Computed properties of LiNiF4 (Cmmm)

LiNiF4 was built from CuNiF4 (P2/m; itself made from NiF2 by substitution) by replacing Cu by Li.

Method
PBE: plane-wave DFT (Quantum ESPRESSO), gave the structure
PBE+U: plane-wave DFT (GPAW; U = 5.0 eV on Cu 3d, U = 6.2 eV on Ni 3d), at the PBE geometry
SevenNet-0: machine-learned potential, relaxed for itself
r2SCAN: meta-GGA DFT (VASP), at the PBE geometry

Computing times, on virtual CPUs of a shared server
Method | k-points | One run
PBE (Quantum ESPRESSO) | 8×12×8 | 99 s on 8 CPUs
PBE+U (GPAW) | 8×12×8 | not given
r2SCAN (VASP) | 8×12×8 | not given
SevenNet-0 | n/a | under 1 s on 1 CPU
One run is the wall time to compute the 6-atom cell from scratch, at fixed geometry with those k-points, plus any analysis of its bands, orbitals and charges, which differs between methods.

The spins were started parallel, and another order may lie lower.

Structure
{"space_group": "Cmmm (No. 65)", "abc_angstrom": [6.217, 6.897, 3.01], "angles": [90, 90, 90], "sites": [["F", "4g", 0.2904, 0, 0], ["F", "4j", 0, 0.182, 0.5], ["Ni", "2a", 0, 0, 0], ["Li", "2c", 0, 0.5, 0.5]]}

Li has 6 F at 1.99 to 2.19 Å; Ni has 6 F at 1.81 to 1.96 Å.

Stability
At 0 K, local-orbital LDA in the program SIESTA finds no imaginary vibration at the zone centre, though SevenNet-0 finds it unstable against strain.

Properties
Band gap (eV): PBE gives 0.00, PBE+U gives 2.25, r2SCAN gives 0.36
Formation energy (eV/atom): PBE gives −2.065
Spin moment per atom (μB): PBE gives 0.17, PBE+U gives 0.50, r2SCAN gives 0.17
Volume per atom (Å³): PBE gives 10.76, SevenNet-0 gives 10.67
Harmonic-mean electron mass (m_e): r2SCAN gives 1.636
Highest TO phonon at Γ (cm⁻¹): SevenNet-0 gives 467

It has no band gap in PBE. Local-orbital LDA in the program SIESTA disagrees on the volume per atom, giving 9.45 Å³.